Relaxed structures: In4Al2N3P3

In In4Al2N3P3, one P atom in 9 (next to 2 Al and 2 In) was replaced by S or Se. All runs used one cell of 36 atoms, in which the atoms and the lattice relaxed.

In4Al2N3P3 (Cm), relaxed in r2SCAN:
{"group": "Cm", "cell": {"a": 6.422, "b": 11.129, "c": 6.161, "beta": 90.11}, "sites": [["Al", "2a", 0.1656, 0.5, 0.446], ["Al", "2a", 0.3487, 0, 0.0437], ["In", "4b", 0.168, 0.1662, 0.4623], ["In", "4b", 0.3246, 0.3402, 0.0232], ["N", "2a", 0.3705, 0, 0.3468], ["N", "4b", 0.3173, 0.3501, 0.377], ["P", "2a", 0.1393, 0.5, 0.8312], ["P", "4b", 0.178, 0.1544, 0.8757]]}

In4Al2N3P3 (Cm), relaxed in PBEsol:
{"group": "Cm", "cell": {"a": 6.385, "b": 11.055, "c": 6.175, "beta": 90.07}, "sites": [["Al", "2a", 0.1515, 0.5, 0.9524], ["Al", "2a", 0.3335, 0, 0.5552], ["In", "4b", 0.1758, 0.1601, 0.9755], ["In", "4b", 0.3317, 0.3337, 0.5389], ["N", "2a", 0.1303, 0.5, 0.6502], ["N", "4b", 0.1817, 0.1505, 0.6232], ["P", "2a", 0.3622, 0, 0.1698], ["P", "4b", 0.3221, 0.3463, 0.1267]]}

In4Al2N3P3 (Cm), relaxed in HSE06:
{"group": "Cm", "cell": {"a": 6.409, "b": 11.107, "c": 6.147, "beta": 90.12}, "sites": [["Al", "2a", 0.1662, 0.5, 0.4453], ["Al", "2a", 0.3484, 0, 0.0436], ["In", "4b", 0.1682, 0.1662, 0.4629], ["In", "4b", 0.3245, 0.3401, 0.0231], ["N", "2a", 0.3688, 0, 0.3474], ["N", "4b", 0.3183, 0.3493, 0.3767], ["P", "2a", 0.1392, 0.5, 0.8315], ["P", "4b", 0.1777, 0.1545, 0.8755]]}

In4Al2N3P3 (Cm), relaxed in HSEsol:
{"group": "Cm", "cell": {"a": 6.355, "b": 11.012, "c": 6.116, "beta": 90.11}, "sites": [["Al", "2a", 0.1667, 0.5, 0.4453], ["Al", "2a", 0.3479, 0, 0.0447], ["In", "4b", 0.1684, 0.1662, 0.4624], ["In", "4b", 0.3244, 0.3399, 0.0236], ["N", "2a", 0.3677, 0, 0.3488], ["N", "4b", 0.3191, 0.3487, 0.3766], ["P", "2a", 0.1391, 0.5, 0.8314], ["P", "4b", 0.1774, 0.1545, 0.8742]]}

S substituting for P (next to 2 Al and 2 In) in In4Al2N3P3 (Cm), 1 in 9, relaxed in r2SCAN:
36
Lattice="3.2157 -5.5737 6.1602 3.2157 5.5737 6.1602 -6.4319 0 6.1605" pbc="T T T"
N 1.19 -1.657 3.822
N 1.19 1.657 3.822
N -2.41 0 4.055
Al -2.223 0 5.903
In 1.118 -1.781 6.013
In 1.118 1.781 6.013
P 2.062 -3.864 6.932
P -1.167 -1.733 6.926
P -1.167 1.733 6.926
P 2.062 3.864 6.932
S -4.139 0 7.194
P 2.316 0 7.181
In 2.134 -3.719 9.495
In -1.059 -1.853 9.481
In -1.059 1.853 9.481
In 2.134 3.719 9.495
Al -4.274 0 9.628
Al 2.159 0 9.56
N -2.025 -3.918 10.01
N 1.188 -1.662 9.988
N 1.188 1.662 9.988
N -2.025 3.918 10.01
N -2.393 0 10.17
N 4.043 0 10.177
Al -2.242 0 12.042
Al 4.182 0 12.04
In -2.132 -3.723 12.151
In 1.143 -1.764 12.161
In 1.143 1.764 12.161
In -2.132 3.723 12.151
P -1.124 -1.72 13.087
P -1.124 1.72 13.087
P 2.326 0 13.366
In -1.084 -1.844 15.645
In -1.084 1.844 15.645
Al 2.158 0 15.738

S substituting for P (next to 2 Al and 2 In) in In4Al2N3P3 (Cm), 1 in 9, relaxed in PBEsol:
36
Lattice="3.2032 -5.5487 6.1524 3.2032 5.5487 6.1524 -6.4034 0 6.1509" pbc="T T T"
N 1.177 -1.659 3.815
N 1.177 1.659 3.815
N -2.389 0 4.035
Al -2.212 0 5.889
In 1.117 -1.774 6.003
In 1.117 1.774 6.003
P 2.053 -3.851 6.932
P -1.158 -1.725 6.925
P -1.158 1.725 6.925
P 2.053 3.851 6.932
S -4.119 0 7.188
P 2.314 0 7.174
In 2.124 -3.703 9.485
In -1.056 -1.846 9.47
Al 2.147 0 9.549
In -1.056 1.846 9.47
In 2.124 3.703 9.485
Al -4.259 0 9.617
N -2.022 -3.891 9.997
N 1.178 -1.663 9.972
N 1.178 1.663 9.972
N -2.022 3.891 9.997
N -2.371 0 10.139
N 4.035 0 10.146
Al -2.226 0 12.013
Al 4.169 0 12.012
In -2.119 -3.704 12.138
In 1.144 -1.756 12.142
In 1.144 1.756 12.142
In -2.119 3.704 12.138
P -1.112 -1.707 13.078
P -1.112 1.707 13.078
P 2.326 0 13.354
In -1.077 -1.837 15.626
In -1.077 1.837 15.626
Al 2.146 0 15.721

S substituting for P (next to 2 Al and 2 In) in In4Al2N3P3 (Cm), 1 in 9, relaxed in HSE06:
36
Lattice="3.208 -5.5602 6.1564 3.208 5.5602 6.1564 -6.4159 0 6.1563" pbc="T T T"
N 1.181 -1.661 3.823
N 1.181 1.661 3.823
N -2.392 0 4.045
Al -2.215 0 5.892
In 1.115 -1.778 6.007
In 1.115 1.778 6.007
P 2.058 -3.855 6.93
P -1.164 -1.729 6.925
P -1.164 1.729 6.925
P 2.058 3.855 6.93
S -4.127 0 7.184
P 2.31 0 7.175
In 2.129 -3.71 9.487
In -1.057 -1.85 9.474
In -1.057 1.85 9.474
In 2.129 3.71 9.487
Al -4.267 0 9.634
Al 2.151 0 9.56
N -2.025 -3.9 10.008
N 1.18 -1.667 9.984
N 1.18 1.667 9.984
N -2.025 3.9 10.008
N -2.378 0 10.159
N 4.043 0 10.164
Al -2.235 0 12.029
Al 4.174 0 12.027
In -2.124 -3.716 12.143
In 1.14 -1.76 12.15
In 1.14 1.76 12.15
In -2.124 3.716 12.143
P -1.12 -1.716 13.082
P -1.12 1.716 13.082
P 2.322 0 13.355
In -1.08 -1.84 15.635
In -1.08 1.84 15.635
Al 2.15 0 15.733

Se substituting for P (next to 2 Al and 2 In) in In4Al2N3P3 (Cm), 1 in 9, relaxed in r2SCAN:
36
Lattice="3.218 -5.5818 6.1839 3.218 5.5818 6.1839 -6.4549 0 6.1937" pbc="T T T"
N 1.185 -1.664 3.872
N 1.185 1.664 3.872
N -2.405 0 4.045
Al -2.181 0 5.884
In 1.112 -1.791 6.063
In 1.112 1.791 6.063
P 2.059 -3.873 6.961
P -1.175 -1.736 6.953
P -1.175 1.736 6.953
P 2.059 3.873 6.961
P 2.319 0 7.216
Se -4.162 0 7.251
In 2.141 -3.718 9.526
In -1.073 -1.849 9.516
In -1.073 1.849 9.516
In 2.141 3.718 9.526
Al 2.155 0 9.601
Al -4.301 0 9.757
N -2.042 -3.918 10.032
N 1.181 -1.664 10.03
N 1.181 1.664 10.03
N -2.042 3.918 10.032
N -2.405 0 10.248
N 4.042 0 10.22
Al -2.247 0 12.12
Al 4.178 0 12.088
In -2.179 -3.692 12.165
In 1.13 -1.769 12.207
In 1.13 1.769 12.207
In -2.179 3.692 12.165
P -1.135 -1.726 13.148
P -1.135 1.726 13.148
P 2.315 0 13.412
In -1.11 -1.852 15.709
In -1.11 1.852 15.709
Al 2.15 0 15.793

Se substituting for P (next to 2 Al and 2 In) in In4Al2N3P3 (Cm), 1 in 9, relaxed in PBEsol:
36
Lattice="3.2056 -5.5568 6.1759 3.2056 5.5568 6.1759 -6.4259 0 6.1835" pbc="T T T"
N 1.172 -1.668 3.866
N 1.172 1.668 3.866
N -2.385 0 4.022
Al -2.167 0 5.866
In 1.109 -1.786 6.055
In 1.109 1.786 6.055
P 2.051 -3.862 6.96
P -1.168 -1.728 6.953
P -1.168 1.728 6.953
P 2.051 3.862 6.96
Se -4.138 0 7.246
P 2.317 0 7.207
In 2.131 -3.703 9.514
In -1.07 -1.841 9.504
In -1.07 1.841 9.504
In 2.131 3.703 9.514
Al 2.143 0 9.589
Al -4.285 0 9.751
N -2.039 -3.892 10.016
N 1.171 -1.665 10.012
N 1.171 1.665 10.012
N -2.039 3.892 10.016
N -2.381 0 10.216
N 4.035 0 10.188
Al -2.23 0 12.092
Al 4.163 0 12.058
In -2.165 -3.673 12.151
In 1.132 -1.762 12.187
In 1.132 1.762 12.187
In -2.165 3.673 12.151
P -1.122 -1.714 13.138
P -1.122 1.714 13.138
P 2.314 0 13.399
In -1.102 -1.845 15.689
In -1.102 1.845 15.689
Al 2.139 0 15.776

Se substituting for P (next to 2 Al and 2 In) in In4Al2N3P3 (Cm), 1 in 9, relaxed in HSE06:
36
Lattice="3.2107 -5.5681 6.1797 3.2107 5.5681 6.1797 -6.4387 0 6.1887" pbc="T T T"
N 1.177 -1.669 3.871
N 1.177 1.669 3.871
N -2.388 0 4.035
Al -2.171 0 5.872
In 1.109 -1.789 6.056
In 1.109 1.789 6.056
P 2.056 -3.865 6.958
P -1.172 -1.732 6.952
P -1.172 1.732 6.952
P 2.056 3.865 6.958
Se -4.148 0 7.243
P 2.314 0 7.208
In 2.136 -3.709 9.517
In -1.071 -1.845 9.509
In -1.071 1.845 9.509
In 2.136 3.709 9.517
Al 2.147 0 9.6
Al -4.293 0 9.762
N -2.042 -3.9 10.029
N 1.173 -1.669 10.025
N 1.173 1.669 10.025
N -2.042 3.9 10.029
N -2.389 0 10.234
N 4.044 0 10.207
Al -2.239 0 12.106
Al 4.169 0 12.073
In -2.169 -3.685 12.157
In 1.128 -1.766 12.195
In 1.128 1.766 12.195
In -2.169 3.685 12.157
P -1.131 -1.722 13.141
P -1.131 1.722 13.141
P 2.311 0 13.401
In -1.105 -1.847 15.697
In -1.105 1.847 15.697
Al 2.143 0 15.788

Se substituting for P (next to 2 Al and 2 In) in In4Al2N3P3 (Cm), 1 in 9, relaxed in HSEsol:
36
Lattice="3.1841 -5.5204 6.145 3.1841 5.5204 6.145 -6.3832 0 6.1529" pbc="T T T"
N 1.163 -1.662 3.848
N 1.163 1.662 3.848
N -2.359 0 4.004
Al -2.15 0 5.836
In 1.099 -1.776 6.019
In 1.099 1.776 6.019
P 2.04 -3.832 6.927
P -1.16 -1.719 6.921
P -1.16 1.719 6.921
P 2.04 3.832 6.927
Se -4.113 0 7.203
P 2.295 0 7.165
In 2.117 -3.678 9.465
In -1.063 -1.83 9.457
Al 2.127 0 9.543
In -1.063 1.83 9.457
In 2.117 3.678 9.465
Al -4.257 0 9.701
N -2.029 -3.86 9.972
N 1.159 -1.662 9.967
N 1.159 1.662 9.967
N -2.029 3.86 9.972
N 4.019 0 10.14
N -2.358 0 10.166
Al -2.214 0 12.031
Al 4.138 0 11.999
In -2.15 -3.652 12.089
In 1.121 -1.752 12.122
In 1.121 1.752 12.122
In -2.15 3.652 12.089
P -1.117 -1.708 13.075
P -1.117 1.708 13.075
P 2.292 0 13.325
In -1.094 -1.831 15.61
In -1.094 1.831 15.61
Al 2.123 0 15.697
